Zn2SeTe (C2/m)

Zn2SeTe was modelled from Pb2SeTe (C2/m; itself made from PbSe by substitution) by replacing Pb by Zn.

How was it computed?
VASP relaxed the cell in rev-vdW-DF2, with PBE PAW potentials (Zn, Se, Te), a 450 eV cutoff, Gaussian smearing of 0.1 eV.

Computing times, on virtual CPUs of a shared server
Method | k-points | One run
rev-vdW-DF2 (VASP) | 11×11×5 | 3.4 min on 16 CPUs
r2SCAN+rVV10 (VASP) | 11×11×5 | 25 min on 16 CPUs
One run is the wall time to compute the 8-atom cell from scratch, at fixed geometry with those k-points, plus any analysis of its bands, orbitals and charges, which differs between methods.

The cell's proportions changed by 31% as it relaxed. A machine-learned potential finds that this structure, once disturbed, distorts and gains at least 96 meV per atom. The density of states is a broadened average over interpolated bands, and can be 20% or more from the value at the Fermi level itself.

Where are the atoms?
data_Zn2SeTe
_symmetry_space_group_name_H-M 'C2/m'
_symmetry_Int_Tables_number 12
_cell_length_a 13.424
_cell_length_b 3.745
_cell_length_c 7.614
_cell_angle_alpha 90
_cell_angle_beta 92.22
_cell_angle_gamma 90
loop_
_atom_site_label
_atom_site_fract_x
_atom_site_fract_y
_atom_site_fract_z
Se1 0.1369 0 0.3669
Te1 0.1184 0 0.8647
Zn1 0.327 0 0.3941
Zn2 0.6781 0 0.1319

What does the calculation predict?
Formation energy (eV/atom): rev-vdW-DF2 gives −0.244
Volume per atom (Å³): rev-vdW-DF2 gives 23.91
Density of states at E_F (states/eV per atom): rev-vdW-DF2 gives 0.28

It has no band gap in rev-vdW-DF2, and the states at the Fermi level are mainly Te p and Zn s.